Monoclinic Hg5S2Se2Te from first principles

This crystal was built from Cd5S2Se2Te (C2/m; itself made from CdSe by substitution) by replacing Cd by Pb, then replacing Pb by Hg.

Method
We optimised the atoms and lattice with plane-wave r2SCAN in our DFT code, keeping the symmetry. We then ran the hybrid HSE06 (our DFT code) on the result. For comparison we relaxed it with PBEsol (our DFT code) and the machine-learned potential PET-MAD-S 1.6.

Computing times, on virtual CPUs of a shared Intel Xeon server
Method | k-points | One run
r2SCAN (our DFT code) | 8×8×8 | 5.2 min on 2 CPUs
r2SCAN (VASP) | 8×8×8 | not given
PBEsol (our DFT code) | 8×8×8 | 2.9 min on 2 CPUs
r2SCAN+SOC (our DFT code) | 8×8×8 | 3.5 min on 8 CPUs
HSE06 (our DFT code) | 8×8×8 | 2.3 min on 16 CPUs
PET-MAD-S 1.6 | n/a | under 1 s on 1 CPU
One run is the wall time to compute the 10-atom cell from scratch, at fixed geometry with those k-points, plus any analysis of its bands, orbitals and charges, which differs between methods.

A machine-learned potential finds that this structure, once disturbed, distorts and gains at least 61 meV per atom. The formation energy's elemental references include the S8 molecule. HSE06 tends to make a metal's bands too wide and its moments too large, so a GGA is often nearer to measurement. The density of states is a broadened average over interpolated bands, and can be 20% or more from the value at the Fermi level itself.

Properties
Property | Method and value
Formation energy (eV/atom) | r2SCAN gives −0.098, PBEsol gives −0.092, PET-MAD-S 1.6 gives −0.095
Volume per atom (Å³) | r2SCAN gives 24.17, PBEsol gives 22.84, PET-MAD-S 1.6 gives 24.25
Density of states at E_F (states/eV per atom) | r2SCAN gives 0.31, HSE06 gives 0.21, PBEsol gives 0.39
Highest phonon at Γ (cm⁻¹) | PBEsol gives 217, PET-MAD-S 1.6 gives 238

It has no band gap in r2SCAN. It has none in HSE06 either.

Stability
At 0 K, PBEsol finds it unstable, with imaginary vibration at the zone centre (down to 46i cm⁻¹).

Structure
{"space_group": "C2/m (No. 12)", "abc_angstrom": [13.669, 4.075, 10], "angles": [90, 119.8, 90], "sites": [["S", "4i", 0.8869, 0, 0.0921], ["Se", "4i", 0.68, 0, 0.2766], ["Hg", "4i", 0.0951, 0, 0.3766], ["Hg", "4i", 0.301, 0, 0.1773], ["Hg", "2b", 0, 0.5, 0], ["Te", "2d", 0, 0.5, 0.5]]}